Computed properties of Mn2Pd3Ag3 (I4mm)

The starting structure is that of MnPd3 (I4/mmm), with half of the Pd replaced by Ag in one ordered arrangement.

Method
The geometry is from PBE (Quantum ESPRESSO, 50 Ry cutoff) under symmetry constraints. Values from the machine-learned potential SevenNet-l3i5 follow a separate relaxation.

Computing times, on virtual CPUs of a shared server
Method | k-points | One run
PBE (Quantum ESPRESSO) | 10×10×10 | 3.2 min on 16 CPUs
SevenNet-l3i5 | n/a | under 1 s on 1 CPU
One run is the wall time to compute the 8-atom cell from scratch, at fixed geometry with those k-points, plus any analysis of its bands, orbitals and charges, which differs between methods.

The density of states is a broadened average over interpolated bands, and can be 20% or more from the value at the Fermi level itself. The formation energy's elemental references include antiferromagnetic fcc Mn. The spins were started parallel, and another order may lie lower. The k-mesh alone can make changes of about 3% in the density of states, so its trend here is hardly resolved.

Properties
Property | Method and value
Formation energy (eV/atom) | PBE gives −0.109, SevenNet-l3i5 gives −0.081
Spin moment per atom (μB) | PBE gives 1.10
Volume per atom (Å³) | PBE gives 16.08, SevenNet-l3i5 gives 16.16
Bulk modulus (GPa) | SevenNet-l3i5 gives 108
Density of states at E_F (states/eV per atom) | PBE gives 0.34

It has no band gap in PBE.

Stability
At 0 K, SevenNet-l3i5 finds no imaginary vibration in a supercell of 32 atoms.

Structure
Tetragonal, I4mm (No. 107), with a = 3.997 Å, c = 16.101 Å
Mn 2a (0, 0, 0.8860), 2a (0, 0, 0.1166)
Pd 2a (0, 0, 0.6217), 4b (0, 1/2, 0.0004)
Ag 2a (0, 0, 0.3776), 4b (0, 1/2, 0.2487)